Relaxed structures: InAlN2

In InAlN2, every In atom was replaced by Sc, Ga or Y. Each began in the structure of InAlN2, and the atoms and the lattice relaxed within its symmetry.

YAlN2 (P3m1), relaxed in PBE (VASP):
{"group": "P3m1", "cell": {"a": 3.485, "c": 5.496}, "sites": [["Al", "1a", 0, 0, 0.4926], ["N", "1a", 0, 0, 0.1531], ["N", "1c", "2/3", "1/3", 0.5837], ["Y", "1c", "2/3", "1/3", 0.0107]]}
